Relaxed structures: BaPd2SbBi

One point defect at a time was put into BaPd2SbBi: Ba vacancy (next to 6 Bi, 9 Pd and 3 Sb); Bi vacancy (4-fold site); Bi interstitial. The perfect cell has 30 atoms. Its lattice was held, and the atoms relaxed.

A neutral Ba vacancy (next to 6 Bi, 9 Pd and 3 Sb) in BaPd2SbBi (Pmm2), 30-atom cell, relaxed in PBE:
29
Lattice="4.8686 4.878 0 -9.7371 4.878 0 0 0 10.9691" pbc="T T T"
Pd -2.434 2.439 0.047
Pd 0 4.878 0.05
Pd -4.801 4.968 0.087
Pd -2.526 7.249 0.091
Pd -7.211 7.385 0.091
Pd -4.937 9.666 0.087
Sb -7.303 4.878 1.215
Sb -2.4 4.842 1.347
Sb 2.4 4.914 1.347
Ba 0.021 2.417 2.665
Ba -4.89 2.461 2.665
Ba -4.869 7.317 2.692
Pd -7.303 4.878 3.97
Pd -2.481 4.878 4.078
Pd 2.481 4.878 4.078
Bi 0 4.878 5.434
Sb -2.434 2.439 5.46
Sb 2.433 2.442 5.488
Bi -9.668 4.9 5.527
Bi -4.938 4.856 5.527
Sb -2.433 7.314 5.488
Pd -0.018 2.478 6.826
Pd -4.869 7.317 6.772
Pd 0.018 7.278 6.826
Ba -2.419 4.863 8.295
Ba 2.419 4.893 8.295
Bi 0.073 2.369 9.649
Bi -4.941 2.509 9.649
Bi -4.869 7.317 9.563

A neutral Bi vacancy (4-fold site) in BaPd2SbBi (Pmm2), 30-atom cell, relaxed in PBE:
29
Lattice="4.8686 4.878 0 -9.7371 4.878 0 0 0 10.9691" pbc="T T T"
Pd 0 0 0.084
Pd -2.402 2.429 0.085
Pd 2.434 2.439 0.086
Pd -4.869 4.905 0.082
Pd 0 4.851 0.082
Pd -2.466 7.327 0.085
Sb -2.434 4.878 1.348
Sb -7.3 4.882 1.351
Sb 2.432 4.875 1.351
Ba -4.869 2.439 2.66
Ba 0.01 2.388 2.743
Ba -4.879 7.368 2.743
Pd 2.425 4.847 4.079
Pd -7.294 4.909 4.079
Pd -2.434 4.878 4.078
Sb -2.386 2.375 5.464
Sb 2.434 2.439 5.458
Bi -4.843 4.868 5.47
Bi -0.026 4.888 5.47
Sb -2.483 7.381 5.464
Pd -4.869 2.439 6.802
Pd 0.028 2.398 6.763
Pd -4.896 7.358 6.763
Ba -7.34 4.888 8.217
Ba 2.471 4.868 8.217
Ba -2.434 4.878 8.307
Bi -4.869 2.439 9.64
Bi 0.012 2.429 9.597
Bi -4.88 7.327 9.597

A neutral Bi interstitial in BaPd2SbBi (Pmm2), 30-atom cell, relaxed in PBE:
31
Lattice="4.8686 4.878 0 -9.7371 4.878 0 0 0 10.9691" pbc="T T T"
Pd -2.304 1.887 0.037
Bi 0.244 4.742 0.007
Pd -7.069 7.339 0.041
Pd -4.801 9.695 0.14
Pd -4.871 5.057 0.18
Sb -2.667 4.17 1.468
Sb 2.819 4.643 1.615
Sb -7.256 5.208 1.574
Ba -4.533 7.205 2.631
Ba -0.17 7.096 2.653
Ba 0.064 2.385 2.772
Pd -2.302 4.744 4.051
Pd -7.168 4.779 4.135
Pd 2.505 4.814 4.174
Bi -4.712 4.772 5.377
Sb -7.178 7.257 5.381
Bi -4.761 9.647 5.411
Sb -2.362 2.329 5.453
Bi 0.083 4.798 5.47
Sb -2.313 7.217 5.466
Pd 0.106 2.329 6.705
Pd -4.745 7.221 6.726
Pd 0.099 7.238 6.78
Ba -7.105 4.976 7.924
Ba -2.296 4.731 8.122
Ba 2.531 4.743 8.153
Bi 0.143 2.102 9.442
Bi -4.64 7.322 9.52
Bi -4.792 2.636 9.553
Pd -7.222 3.754 10.455
Pd -2.221 6.081 10.825
